Relaxed structures: RbHS

Hydrostatic pressure was applied to RbHS. The atoms and the lattice relaxed at each pressure.

RbHS (Cmcm), relaxed in AM05 (VASP):
{"group": "Cmcm", "cell": {"a": 4.965, "b": 7.328, "c": 8.766}, "sites": [["H", "4c", 0, 0.0452, 0.75], ["Rb", "4b", 0, 0.5, 0], ["S", "4c", 0, 0.1401, 0.25]]}

RbHS (Cmcm), relaxed in r2SCAN+D3(BJ)-ATM (our DFT code):
{"group": "Cmcm", "cell": {"a": 4.932, "b": 7.082, "c": 8.676}, "sites": [["H", "4c", 0, 0.4446, 0.75], ["Rb", "4a", 0, 0, 0], ["S", "4c", 0, 0.3652, 0.25]]}

RbHS (Cmcm), relaxed in MS-PBEl (VASP):
{"group": "Cmcm", "cell": {"a": 5.098, "b": 7.592, "c": 8.923}, "sites": [["H", "4c", 0, 0.0378, 0.75], ["Rb", "4b", 0, 0.5, 0], ["S", "4c", 0, 0.1395, 0.25]]}

RbHS (Cmcm), at 1.5 GPa, relaxed in r2SCAN (our DFT code):
{"group": "Cmcm", "cell": {"a": 4.898, "b": 6.72, "c": 8.586}, "sites": [["H", "4c", 0, 0.0779, 0.75], ["Rb", "4b", 0, 0.5, 0], ["S", "4c", 0, 0.1225, 0.25]]}

RbHS (Cmcm), at 1.5 GPa, relaxed in PBEsol (our DFT code):
{"group": "Cmcm", "cell": {"a": 4.8, "b": 6.588, "c": 8.547}, "sites": [["H", "4c", 0, 0.0842, 0.75], ["Rb", "4b", 0, 0.5, 0], ["S", "4c", 0, 0.1227, 0.25]]}

RbHS (Cmcm), at 1.5 GPa, relaxed in MS-PBEl (VASP):
{"group": "Cmcm", "cell": {"a": 4.975, "b": 7.079, "c": 8.707}, "sites": [["H", "4c", 0, 0.0604, 0.75], ["Rb", "4b", 0, 0.5, 0], ["S", "4c", 0, 0.1296, 0.25]]}

RbHS (Cmcm), at 3 GPa, relaxed in r2SCAN (our DFT code):
{"group": "Cmcm", "cell": {"a": 4.966, "b": 6.139, "c": 8.489}, "sites": [["H", "4c", 0, 0.3712, 0.75], ["Rb", "4a", 0, 0, 0], ["S", "4c", 0, 0.41, 0.25]]}

RbHS (Cmcm), at 3 GPa, relaxed in PBEsol (our DFT code):
{"group": "Cmcm", "cell": {"a": 4.811, "b": 6.137, "c": 8.457}, "sites": [["H", "4c", 0, 0.3783, 0.75], ["Rb", "4a", 0, 0, 0], ["S", "4c", 0, 0.3999, 0.25]]}

RbHS (Cmcm), at 3 GPa, relaxed in MS-PBEl (VASP) (doubtful: it relaxed to a cell whose proportions differ from the given one's by over 8%):
{"group": "Cmcm", "cell": {"a": 4.942, "b": 6.635, "c": 8.578}, "sites": [["H", "4c", 0, 0.0883, 0.75], ["Rb", "4b", 0, 0.5, 0], ["S", "4c", 0, 0.1143, 0.25]]}

RbHS (Cmcm), at 4.5 GPa, relaxed in r2SCAN (our DFT code):
{"group": "Cmcm", "cell": {"a": 4.989, "b": 5.803, "c": 8.4}, "sites": [["H", "4c", 0, 0.3374, 0.75], ["Rb", "4a", 0, 0, 0], ["S", "4c", 0, 0.4319, 0.25]]}

RbHS (Cmcm), at 4.5 GPa, relaxed in PBEsol (our DFT code):
{"group": "Cmcm", "cell": {"a": 4.847, "b": 5.77, "c": 8.366}, "sites": [["H", "4c", 0, 0.1592, 0.75], ["Rb", "4b", 0, 0.5, 0], ["S", "4c", 0, 0.076, 0.25]]}

RbHS (Cmcm), at 4.5 GPa, relaxed in MS-PBEl (VASP):
{"group": "Cmcm", "cell": {"a": 4.986, "b": 6.17, "c": 8.473}, "sites": [["H", "4c", 0, 0.1282, 0.75], ["Rb", "4b", 0, 0.5, 0], ["S", "4c", 0, 0.0891, 0.25]]}

RbHS (Cmcm), at 6 GPa, relaxed in r2SCAN (our DFT code):
{"group": "Cmcm", "cell": {"a": 4.963, "b": 5.627, "c": 8.333}, "sites": [["H", "4c", 0, 0.3213, 0.75], ["Rb", "4a", 0, 0, 0], ["S", "4c", 0, 0.4413, 0.25]]}

RbHS (Cmcm), at 6 GPa, relaxed in PBEsol (our DFT code):
{"group": "Cmcm", "cell": {"a": 4.832, "b": 5.579, "c": 8.296}, "sites": [["H", "4c", 0, 0.3218, 0.75], ["Rb", "4a", 0, 0, 0], ["S", "4c", 0, 0.4354, 0.25]]}

RbHS (Cmcm), at 6 GPa, relaxed in AM05 (VASP):
{"group": "Cmcm", "cell": {"a": 4.854, "b": 5.717, "c": 8.327}, "sites": [["H", "4c", 0, 0.3351, 0.75], ["Rb", "4a", 0, 0, 0], ["S", "4c", 0, 0.4285, 0.25]]}

RbHS (Cmcm), at 6 GPa, relaxed in r2SCAN+D3(BJ)-ATM (our DFT code):
{"group": "Cmcm", "cell": {"a": 4.947, "b": 5.568, "c": 8.307}, "sites": [["H", "4c", 0, 0.3165, 0.75], ["Rb", "4a", 0, 0, 0], ["S", "4c", 0, 0.4438, 0.25]]}

RbHS (Cmcm), at 6 GPa, relaxed in MS-PBEl (VASP):
{"group": "Cmcm", "cell": {"a": 4.998, "b": 5.865, "c": 8.391}, "sites": [["H", "4c", 0, 0.1573, 0.75], ["Rb", "4b", 0, 0.5, 0], ["S", "4c", 0, 0.0707, 0.25]]}
